Relaxed structures: AlSiCN

Biaxial strain was applied to AlSiCN in the (11-20) plane. Positive strain is tensile. Indices refer to the conventional cell of the ordered crystal (P3m1). The atoms and the rest of the lattice relaxed, so that the only stress is the imposed one.

AlSiCN (P3m1), relaxed in LDA (Quantum ESPRESSO):
{"group": "P3m1", "cell": {"a": 3.067, "c": 4.983}, "sites": [["Al", "1a", 0, 0, 0.0001], ["C", "1a", 0, 0, 0.6014], ["N", "1b", "1/3", "2/3", 0.1296], ["Si", "1b", "1/3", "2/3", 0.4902]]}

AlSiCN (P3m1), relaxed in vdW-DF3-opt1 (Quantum ESPRESSO):
{"group": "P3m1", "cell": {"a": 3.1, "c": 5.044}, "sites": [["Al", "1a", 0, 0, 0.9994], ["C", "1a", 0, 0, 0.6019], ["N", "1b", "1/3", "2/3", 0.1298], ["Si", "1b", "1/3", "2/3", 0.4902]]}

AlSiCN (P3m1), relaxed in PBEsol+D3(BJ) (SIESTA):
{"group": "P3m1", "cell": {"a": 3.087, "c": 5.011}, "sites": [["Al", "1a", 0, 0, 0.0003], ["C", "1a", 0, 0, 0.6018], ["N", "1b", "1/3", "2/3", 0.1292], ["Si", "1b", "1/3", "2/3", 0.49]]}

AlSiCN (P3m1), -3% biaxial strain in the (11-20) plane, relaxed in r2SCAN (VASP):
{"group": "Cm", "cell": {"a": 5.19, "b": 3.138, "c": 4.869, "beta": 90.0}, "sites": [["Al", "2a", 0.4988, 0.5, 0.0024], ["C", "2a", 0.4955, 0.5, 0.6004], ["N", "2a", 0.3386, 0, 0.1267], ["Si", "2a", 0.3338, 0, 0.4919]]}

AlSiCN (P3m1), -3% biaxial strain in the (11-20) plane, relaxed in PBEsol (VASP):
{"group": "Cm", "cell": {"a": 5.2, "b": 3.148, "c": 4.877, "beta": 90.0}, "sites": [["Al", "2a", 0.4987, 0.5, 0.0023], ["C", "2a", 0.4951, 0.5, 0.6001], ["N", "2a", 0.339, 0, 0.1266], ["Si", "2a", 0.3338, 0, 0.4923]]}

AlSiCN (P3m1), -3% biaxial strain in the (11-20) plane, relaxed in LDA (Quantum ESPRESSO):
{"group": "Cm", "cell": {"a": 5.153, "b": 3.119, "c": 4.833, "beta": 90.0}, "sites": [["Al", "2a", 0.4987, 0.5, 0.0023], ["C", "2a", 0.4952, 0.5, 0.6001], ["N", "2a", 0.3388, 0, 0.1265], ["Si", "2a", 0.3339, 0, 0.4924]]}

AlSiCN (P3m1), -3% biaxial strain in the (11-20) plane, relaxed in vdW-DF3-opt1 (Quantum ESPRESSO):
{"group": "Cm", "cell": {"a": 5.208, "b": 3.151, "c": 4.893, "beta": 90.0}, "sites": [["Al", "2a", 0.4987, 0.5, 0.0014], ["C", "2a", 0.4953, 0.5, 0.6007], ["N", "2a", 0.3388, 0, 0.1268], ["Si", "2a", 0.3338, 0, 0.4923]]}

AlSiCN (P3m1), -3% biaxial strain in the (11-20) plane, relaxed in PBEsol+D3(BJ) (SIESTA):
{"group": "Cm", "cell": {"a": 5.187, "b": 3.141, "c": 4.861, "beta": 90.0}, "sites": [["Al", "2a", 0.4988, 0.5, 0.0027], ["C", "2a", 0.4948, 0.5, 0.6002], ["N", "2a", 0.3392, 0, 0.126], ["Si", "2a", 0.3338, 0, 0.4923]]}

AlSiCN (P3m1), -1.5% biaxial strain in the (11-20) plane, relaxed in r2SCAN (VASP):
{"group": "Cm", "cell": {"a": 5.271, "b": 3.111, "c": 4.944, "beta": 90.0}, "sites": [["Al", "2a", 0.4995, 0.5, 0.0012], ["C", "2a", 0.498, 0.5, 0.6011], ["N", "2a", 0.3357, 0, 0.1282], ["Si", "2a", 0.3335, 0, 0.4908]]}

AlSiCN (P3m1), -1.5% biaxial strain in the (11-20) plane, relaxed in PBEsol (VASP):
{"group": "Cm", "cell": {"a": 5.28, "b": 3.119, "c": 4.953, "beta": 90.0}, "sites": [["Al", "2a", 0.4994, 0.5, 0.001], ["C", "2a", 0.4978, 0.5, 0.6009], ["N", "2a", 0.3358, 0, 0.1283], ["Si", "2a", 0.3336, 0, 0.4911]]}

AlSiCN (P3m1), -1.5% biaxial strain in the (11-20) plane, relaxed in LDA (Quantum ESPRESSO):
{"group": "Cm", "cell": {"a": 5.233, "b": 3.091, "c": 4.908, "beta": 90.0}, "sites": [["Al", "2a", 0.4994, 0.5, 0.001], ["C", "2a", 0.4979, 0.5, 0.6009], ["N", "2a", 0.3358, 0, 0.1282], ["Si", "2a", 0.3336, 0, 0.4912]]}

AlSiCN (P3m1), -1.5% biaxial strain in the (11-20) plane, relaxed in vdW-DF3-opt1 (Quantum ESPRESSO):
{"group": "Cm", "cell": {"a": 5.289, "b": 3.123, "c": 4.968, "beta": 90.0}, "sites": [["Al", "2a", 0.4994, 0.5, 0.0002], ["C", "2a", 0.4979, 0.5, 0.6014], ["N", "2a", 0.3357, 0, 0.1284], ["Si", "2a", 0.3336, 0, 0.4912]]}

AlSiCN (P3m1), -1.5% biaxial strain in the (11-20) plane, relaxed in PBEsol+D3(BJ) (SIESTA):
{"group": "Cm", "cell": {"a": 5.267, "b": 3.111, "c": 4.936, "beta": 90.0}, "sites": [["Al", "2a", 0.4995, 0.5, 0.0013], ["C", "2a", 0.4977, 0.5, 0.6011], ["N", "2a", 0.336, 0, 0.1278], ["Si", "2a", 0.3335, 0, 0.4911]]}

AlSiCN (P3m1), +1.5% biaxial strain in the (11-20) plane, relaxed in r2SCAN (VASP):
{"group": "Cm", "cell": {"a": 5.431, "b": 3.072, "c": 5.095, "beta": 90.0}, "sites": [["Al", "2a", 0.4996, 0.5, 0], ["C", "2a", 0.4984, 0.5, 0.3983], ["N", "2a", 0.1685, 0.5, 0.8694], ["Si", "2a", 0.1668, 0.5, 0.511]]}

AlSiCN (P3m1), +1.5% biaxial strain in the (11-20) plane, relaxed in PBEsol (VASP):
{"group": "Cm", "cell": {"a": 5.441, "b": 3.075, "c": 5.103, "beta": 90.0}, "sites": [["Al", "2a", 0.4995, 0.5, 0.0004], ["C", "2a", 0.4983, 0.5, 0.3984], ["N", "2a", 0.1686, 0.5, 0.869], ["Si", "2a", 0.1669, 0.5, 0.5108]]}

AlSiCN (P3m1), +1.5% biaxial strain in the (11-20) plane, relaxed in LDA (Quantum ESPRESSO):
{"group": "Cm", "cell": {"a": 5.392, "b": 3.048, "c": 5.058, "beta": 90.0}, "sites": [["Al", "2a", 0.4995, 0.5, 0.0005], ["C", "2a", 0.4983, 0.5, 0.3984], ["N", "2a", 0.1686, 0.5, 0.8692], ["Si", "2a", 0.1669, 0.5, 0.5107]]}

AlSiCN (P3m1), +1.5% biaxial strain in the (11-20) plane, relaxed in vdW-DF3-opt1 (Quantum ESPRESSO):
{"group": "Cm", "cell": {"a": 5.45, "b": 3.081, "c": 5.12, "beta": 90.0}, "sites": [["Al", "2a", 0.4995, 0.5, 0.0011], ["C", "2a", 0.4984, 0.5, 0.3979], ["N", "2a", 0.1686, 0.5, 0.8691], ["Si", "2a", 0.1668, 0.5, 0.5107]]}

AlSiCN (P3m1), +1.5% biaxial strain in the (11-20) plane, relaxed in PBEsol+D3(BJ) (SIESTA):
{"group": "Cm", "cell": {"a": 5.428, "b": 3.068, "c": 5.087, "beta": 90.0}, "sites": [["Al", "2a", 0.4996, 0.5, 0.0004], ["C", "2a", 0.4981, 0.5, 0.3978], ["N", "2a", 0.1688, 0.5, 0.8695], ["Si", "2a", 0.1668, 0.5, 0.5109]]}

AlSiCN (P3m1), +3% biaxial strain in the (11-20) plane, relaxed in r2SCAN (VASP):
{"group": "Cm", "cell": {"a": 5.511, "b": 3.057, "c": 5.17, "beta": 90.0}, "sites": [["Al", "2a", 0.4993, 0.5, 0.0002], ["C", "2a", 0.4973, 0.5, 0.3984], ["N", "2a", 0.1699, 0.5, 0.8684], ["Si", "2a", 0.1668, 0.5, 0.5118]]}

AlSiCN (P3m1), +3% biaxial strain in the (11-20) plane, relaxed in PBEsol (VASP):
{"group": "Cm", "cell": {"a": 5.521, "b": 3.059, "c": 5.179, "beta": 90.0}, "sites": [["Al", "2a", 0.4992, 0.5, 0.0007], ["C", "2a", 0.497, 0.5, 0.3984], ["N", "2a", 0.1702, 0.5, 0.868], ["Si", "2a", 0.167, 0.5, 0.5116]]}

AlSiCN (P3m1), +3% biaxial strain in the (11-20) plane, relaxed in LDA (Quantum ESPRESSO):
{"group": "Cm", "cell": {"a": 5.472, "b": 3.033, "c": 5.132, "beta": 90.0}, "sites": [["Al", "2a", 0.4992, 0.5, 0.0007], ["C", "2a", 0.497, 0.5, 0.3984], ["N", "2a", 0.1701, 0.5, 0.8681], ["Si", "2a", 0.167, 0.5, 0.5115]]}

AlSiCN (P3m1), +3% biaxial strain in the (11-20) plane, relaxed in vdW-DF3-opt1 (Quantum ESPRESSO):
{"group": "Cm", "cell": {"a": 5.53, "b": 3.066, "c": 5.195, "beta": 90.0}, "sites": [["Al", "2a", 0.4992, 0.5, 0.0012], ["C", "2a", 0.4971, 0.5, 0.3979], ["N", "2a", 0.1701, 0.5, 0.8681], ["Si", "2a", 0.1669, 0.5, 0.5114]]}

AlSiCN (P3m1), +3% biaxial strain in the (11-20) plane, relaxed in PBEsol+D3(BJ) (SIESTA):
{"group": "Cm", "cell": {"a": 5.508, "b": 3.053, "c": 5.162, "beta": 90.0}, "sites": [["Al", "2a", 0.4992, 0.5, 0.0008], ["C", "2a", 0.4967, 0.5, 0.3977], ["N", "2a", 0.1704, 0.5, 0.8685], ["Si", "2a", 0.167, 0.5, 0.5118]]}

AlSiCN (P3m1), +3% biaxial strain in the (11-20) plane, other dimensions held, relaxed in r2SCAN (VASP):
{"group": "Cm", "cell": {"a": 5.511, "b": 3.089, "c": 5.17, "beta": 90.0}, "sites": [["Al", "2a", 0.4995, 0.5, 0.9997], ["C", "2a", 0.498, 0.5, 0.3987], ["N", "2a", 0.1691, 0.5, 0.8687], ["Si", "2a", 0.1667, 0.5, 0.5117]]}

AlSiCN (P3m1), +3% biaxial strain in the (11-20) plane, other dimensions held, relaxed in PBEsol (VASP):
{"group": "Cm", "cell": {"a": 5.521, "b": 3.095, "c": 5.179, "beta": 90.0}, "sites": [["Al", "2a", 0.4995, 0.5, 0.0001], ["C", "2a", 0.4979, 0.5, 0.3988], ["N", "2a", 0.1692, 0.5, 0.8683], ["Si", "2a", 0.1668, 0.5, 0.5115]]}

AlSiCN (P3m1), +3% biaxial strain in the (11-20) plane, other dimensions held, relaxed in LDA (Quantum ESPRESSO):
{"group": "Cm", "cell": {"a": 5.472, "b": 3.067, "c": 5.132, "beta": 90.0}, "sites": [["Al", "2a", 0.4994, 0.5, 0.0001], ["C", "2a", 0.4979, 0.5, 0.3988], ["N", "2a", 0.1692, 0.5, 0.8684], ["Si", "2a", 0.1669, 0.5, 0.5114]]}

AlSiCN (P3m1), +3% biaxial strain in the (11-20) plane, other dimensions held, relaxed in vdW-DF3-opt1 (Quantum ESPRESSO):
{"group": "Cm", "cell": {"a": 5.53, "b": 3.1, "c": 5.195, "beta": 90.0}, "sites": [["Al", "2a", 0.4995, 0.5, 0.0007], ["C", "2a", 0.4979, 0.5, 0.3983], ["N", "2a", 0.1691, 0.5, 0.8684], ["Si", "2a", 0.1668, 0.5, 0.5113]]}

AlSiCN (P3m1), +3% biaxial strain in the (11-20) plane, other dimensions held, relaxed in PBEsol+D3(BJ) (SIESTA):
{"group": "Cm", "cell": {"a": 5.508, "b": 3.087, "c": 5.162, "beta": 90.0}, "sites": [["Al", "2a", 0.4995, 0.5, 0.0002], ["C", "2a", 0.4976, 0.5, 0.3981], ["N", "2a", 0.1694, 0.5, 0.8688], ["Si", "2a", 0.1669, 0.5, 0.5116]]}
